Relaxed structures: PbSnSeTe

Superlattices of PbSnSeTe and PbSnSeS were built with (001) interfaces. Each has n planes of Te and then n of S, and n was varied. Indices refer to the conventional cell of the ordered crystal (P4/mmm). Each stands free: its atoms and lattice relaxed, so the two kinds of layer share one in-plane lattice. The two pure crystals are given unstrained, in the same structure.

Pb2Sn2Se2TeS (P4/mmm), 1 + 1 superlattice, unstable to distortion according to a learned potential, relaxed in PBEsol (VASP):
{"group": "P4/mmm", "cell": {"a": 4.303, "c": 12.121}, "sites": [["Pb", "1a", 0, 0, 0], ["Pb", "1b", 0, 0, 0.5], ["S", "1c", 0.5, 0.5, 0], ["Se", "2g", 0, 0, 0.2468], ["Sn", "2h", 0.5, 0.5, 0.2373], ["Te", "1d", 0.5, 0.5, 0.5]]}

Pb2Sn2Se2TeS (P4/mmm), 2 + 2 superlattice, unstable to distortion according to a learned potential, relaxed in PBEsol (VASP):
{"group": "P4/mmm", "cell": {"a": 4.301, "c": 24.268}, "sites": [["Pb", "2g", 0, 0, 0.1232], ["Pb", "2g", 0, 0, 0.3741], ["S", "2h", 0.5, 0.5, 0.1211], ["Se", "1a", 0, 0, 0], ["Se", "1b", 0, 0, 0.5], ["Se", "2g", 0, 0, 0.2457], ["Sn", "1c", 0.5, 0.5, 0], ["Sn", "1d", 0.5, 0.5, 0.5], ["Sn", "2h", 0.5, 0.5, 0.2393], ["Te", "2h", 0.5, 0.5, 0.37]]}

Pb2Sn2Se2TeS (P4/mmm), 3 + 3 superlattice, unstable to distortion according to a learned potential, relaxed in PBEsol (VASP):
{"group": "P4/mmm", "cell": {"a": 4.307, "c": 36.356}, "sites": [["Pb", "1a", 0, 0, 0], ["Pb", "1b", 0, 0, 0.5], ["Pb", "2g", 0, 0, 0.1637], ["Pb", "2g", 0, 0, 0.3314], ["S", "1c", 0.5, 0.5, 0], ["S", "2h", 0.5, 0.5, 0.1621], ["Se", "2g", 0, 0, 0.0815], ["Se", "2g", 0, 0, 0.2454], ["Se", "2g", 0, 0, 0.415], ["Sn", "2h", 0.5, 0.5, 0.0808], ["Sn", "2h", 0.5, 0.5, 0.2404], ["Sn", "2h", 0.5, 0.5, 0.4138], ["Te", "1d", 0.5, 0.5, 0.5], ["Te", "2h", 0.5, 0.5, 0.3274]]}
